AlInSi2S6 (Cm)

AlInSi2S6 was derived from InSiS3 (C2/m) by replacing 50% of the In by Al in an ordered pattern.

Method
Structure relaxed by rVV10 in our DFT code. Relaxed separately: the hybrid HSE06+D3(BJ) (our DFT code) and the machine-learned potential PET-MAD-S 1.6+D3(BJ).

Computing times, on virtual CPUs of a shared AMD EPYC server
Method | k-points | One run
rVV10 (our DFT code) | 8×8×3 | 62 s on 1 CPU
r2SCAN+D3(BJ) (VASP) | 8×8×3 | not given
LMBJ (VASP) | 8×8×3 | not given
HSEsol (our DFT code) | 4×4×2 | 54 s on 1 CPU
HSE06+D3(BJ) (our DFT code) | 5×5×2 | 83 s on 1 CPU
PET-MAD-S 1.6+D3(BJ) | n/a | under 1 s on 1 CPU
One run is the wall time to compute the 10-atom cell from scratch, at fixed geometry with those k-points, plus any analysis of its bands, orbitals and charges, which differs between methods. Semilocal runs correct the energies, forces and stresses of HSE06+D3(BJ) (our DFT code) for a coarse k-mesh, and a single run's time leaves them out.

The formation energy's elemental references include the S8 molecule. HSE06+D3(BJ) (our DFT code): In tests on layered crystals, this functional made a layer's own lattice about 1% too small, and put the layers about 3% too close. The HSE06+D3(BJ) k-mesh is coarse, which can put its gap about 0.05 eV off. The geometry comes from the rVV10 functional, which tends to make lattice constants too large, by up to about 3%.

Structure
The crystal is monoclinic, Cm (No. 8), with a = 12.221 Å, b = 3.522 Å, c = 10.037 Å, β = 91.0°. Its sites are Si 2a (0.6036, 0, 0.2932), 2a (0.4051, 0, 0.7088); S 2a (0.8454, 0, 0.5970), 2a (0.1315, 0, 0.4206), 2a (0.7005, 0, 0.1192), 2a (0.3234, 0, 0.9031), 2a (0.5782, 0, 0.7276), 2a (0.4313, 0, 0.2296); Al 2a (0.8944, 0, 0.0681); In 2a (0.0865, 0, 0.9327).

Stability
At 0 K, rVV10 finds no imaginary vibration at the zone centre.

Properties
Property | Method and value
Band gap (eV) | rVV10 gives 1.24, HSE06+D3(BJ) gives 1.86
Formation energy (eV/atom) | rVV10 gives −0.731, HSE06+D3(BJ) gives −0.838, PET-MAD-S 1.6+D3(BJ) gives −0.841
Volume per atom (Å³) | rVV10 gives 21.59, HSE06+D3(BJ) gives 20.03, PET-MAD-S 1.6+D3(BJ) gives 20.70
Bulk modulus (GPa) | rVV10 gives 34, HSE06+D3(BJ) gives 39, PET-MAD-S 1.6+D3(BJ) gives 36

In rVV10 the gap is indirect; the valence edge is mainly S p.